Relaxed structures: Hf3N4

A uniaxial stress strained Hf3N4 along [111]. Positive strain is tensile. The atoms and the rest of the lattice relaxed, so that the only stress is the imposed one.

Hf3N4 (I-43d), relaxed in HSE06:
{"group": "I-43d", "cell": {"a": 6.695}, "sites": [["Hf", "12a", 0, 0.25, 0.375], ["N", "16c", 0.0661, 0.0661, 0.0661]]}

Hf3N4 (I-43d), relaxed in HISS:
{"group": "I-43d", "cell": {"a": 6.682}, "sites": [["Hf", "12a", 0, 0.25, 0.375], ["N", "16c", 0.0651, 0.0651, 0.0651]]}

Hf3N4 (I-43d), -2.4% uniaxial strain along [111], relaxed in HSE06:
{"group": "R3c", "cell": {"a": 9.544, "c": 5.659}, "sites": [["Hf", "18b", 0.0365, 0.2057, 0.5819], ["N", "6a", 0, 0, 0.3627], ["N", "18b", 0.1231, 0.3764, 0.8805]]}

Hf3N4 (I-43d), -2.4% uniaxial strain along [111], relaxed in PBEsol:
{"group": "R3c", "cell": {"a": 9.474, "c": 5.622}, "sites": [["Hf", "18b", 0.0377, 0.2061, 0.5823], ["N", "6a", 0, 0, 0.357], ["N", "18b", 0.121, 0.3797, 0.8821]]}

Hf3N4 (I-43d), -2.4% uniaxial strain along [111], relaxed in r2SCAN:
{"group": "R3c", "cell": {"a": 9.569, "c": 5.669}, "sites": [["Hf", "18b", 0.0359, 0.2054, 0.5818], ["N", "6a", 0, 0, 0.3647], ["N", "18b", 0.1239, 0.3751, 0.8799]]}

Hf3N4 (I-43d), -2.4% uniaxial strain along [111], relaxed in HISS:
{"group": "R3c", "cell": {"a": 9.527, "c": 5.648}, "sites": [["Hf", "18b", 0.0363, 0.2056, 0.5819], ["N", "6a", 0, 0, 0.3642], ["N", "18b", 0.1236, 0.3755, 0.8801]]}

Hf3N4 (I-43d), -1.2% uniaxial strain along [111], relaxed in HSE06:
{"group": "R3c", "cell": {"a": 9.502, "c": 5.728}, "sites": [["Hf", "18b", 0.0392, 0.2071, 0.5827], ["N", "6a", 0, 0, 0.3649], ["N", "18b", 0.1228, 0.3772, 0.879]]}

Hf3N4 (I-43d), -1.2% uniaxial strain along [111], relaxed in PBEsol:
{"group": "R3c", "cell": {"a": 9.438, "c": 5.691}, "sites": [["Hf", "18b", 0.0397, 0.2073, 0.5828], ["N", "6a", 0, 0, 0.3585], ["N", "18b", 0.1205, 0.3799, 0.881]]}

Hf3N4 (I-43d), -1.2% uniaxial strain along [111], relaxed in r2SCAN:
{"group": "R3c", "cell": {"a": 9.522, "c": 5.739}, "sites": [["Hf", "18b", 0.039, 0.2069, 0.5826], ["N", "6a", 0, 0, 0.3672], ["N", "18b", 0.1236, 0.3762, 0.8783]]}

Hf3N4 (I-43d), -1.2% uniaxial strain along [111], relaxed in HISS:
{"group": "R3c", "cell": {"a": 9.485, "c": 5.717}, "sites": [["Hf", "18b", 0.0391, 0.207, 0.5826], ["N", "6a", 0, 0, 0.3667], ["N", "18b", 0.1234, 0.3764, 0.8785]]}

Hf3N4 (I-43d), +1.2% uniaxial strain along [111], relaxed in HSE06:
{"group": "R3c", "cell": {"a": 9.439, "c": 5.867}, "sites": [["Hf", "18b", 0.044, 0.2096, 0.5839], ["N", "6a", 0, 0, 0.3715], ["N", "18b", 0.1226, 0.3774, 0.8756]]}

Hf3N4 (I-43d), +1.2% uniaxial strain along [111], relaxed in PBEsol:
{"group": "R3c", "cell": {"a": 9.378, "c": 5.829}, "sites": [["Hf", "18b", 0.0435, 0.2094, 0.5839], ["N", "6a", 0, 0, 0.3633], ["N", "18b", 0.12, 0.3795, 0.8784]]}

Hf3N4 (I-43d), +1.2% uniaxial strain along [111], relaxed in r2SCAN:
{"group": "R3c", "cell": {"a": 9.456, "c": 5.878}, "sites": [["Hf", "18b", 0.0442, 0.2097, 0.5839], ["N", "6a", 0, 0, 0.3744], ["N", "18b", 0.1235, 0.3767, 0.8746]]}

Hf3N4 (I-43d), +1.2% uniaxial strain along [111], relaxed in HISS:
{"group": "R3c", "cell": {"a": 9.421, "c": 5.856}, "sites": [["Hf", "18b", 0.0441, 0.2096, 0.5839], ["N", "6a", 0, 0, 0.3736], ["N", "18b", 0.1233, 0.3769, 0.8749]]}

Hf3N4 (I-43d), +2.4% uniaxial strain along [111], relaxed in HSE06:
{"group": "R3c", "cell": {"a": 9.415, "c": 5.937}, "sites": [["Hf", "18b", 0.0464, 0.2108, 0.5844], ["N", "6a", 0, 0, 0.3762], ["N", "18b", 0.1229, 0.3773, 0.8736]]}

Hf3N4 (I-43d), +2.4% uniaxial strain along [111], relaxed in PBEsol:
{"group": "R3c", "cell": {"a": 9.354, "c": 5.898}, "sites": [["Hf", "18b", 0.0454, 0.2104, 0.5844], ["N", "6a", 0, 0, 0.3667], ["N", "18b", 0.12, 0.3791, 0.8767]]}

Hf3N4 (I-43d), +2.4% uniaxial strain along [111], relaxed in r2SCAN:
{"group": "R3c", "cell": {"a": 9.43, "c": 5.948}, "sites": [["Hf", "18b", 0.0468, 0.211, 0.5843], ["N", "6a", 0, 0, 0.3796], ["N", "18b", 0.1238, 0.3767, 0.8725]]}

Hf3N4 (I-43d), +2.4% uniaxial strain along [111], relaxed in HISS:
{"group": "R3c", "cell": {"a": 9.396, "c": 5.926}, "sites": [["Hf", "18b", 0.0465, 0.2108, 0.5844], ["N", "6a", 0, 0, 0.3784], ["N", "18b", 0.1235, 0.3768, 0.8728]]}

Hf3N4 (I-43d), +2.4% uniaxial strain along [111], other dimensions held, relaxed in HSE06:
{"group": "R3c", "cell": {"a": 9.468, "c": 5.937}, "sites": [["Hf", "18b", 0.0459, 0.2105, 0.5842], ["N", "6a", 0, 0, 0.378], ["N", "18b", 0.1239, 0.3766, 0.8731]]}

Hf3N4 (I-43d), +2.4% uniaxial strain along [111], other dimensions held, relaxed in PBEsol:
{"group": "R3c", "cell": {"a": 9.406, "c": 5.898}, "sites": [["Hf", "18b", 0.045, 0.2101, 0.5842], ["N", "6a", 0, 0, 0.3683], ["N", "18b", 0.1209, 0.3786, 0.8763]]}

Hf3N4 (I-43d), +2.4% uniaxial strain along [111], other dimensions held, relaxed in r2SCAN:
{"group": "R3c", "cell": {"a": 9.485, "c": 5.948}, "sites": [["Hf", "18b", 0.0462, 0.2107, 0.5841], ["N", "6a", 0, 0, 0.3815], ["N", "18b", 0.125, 0.3759, 0.8721]]}

Hf3N4 (I-43d), +2.4% uniaxial strain along [111], other dimensions held, relaxed in HISS:
{"group": "R3c", "cell": {"a": 9.45, "c": 5.926}, "sites": [["Hf", "18b", 0.046, 0.2105, 0.5842], ["N", "6a", 0, 0, 0.3802], ["N", "18b", 0.1246, 0.3761, 0.8724]]}
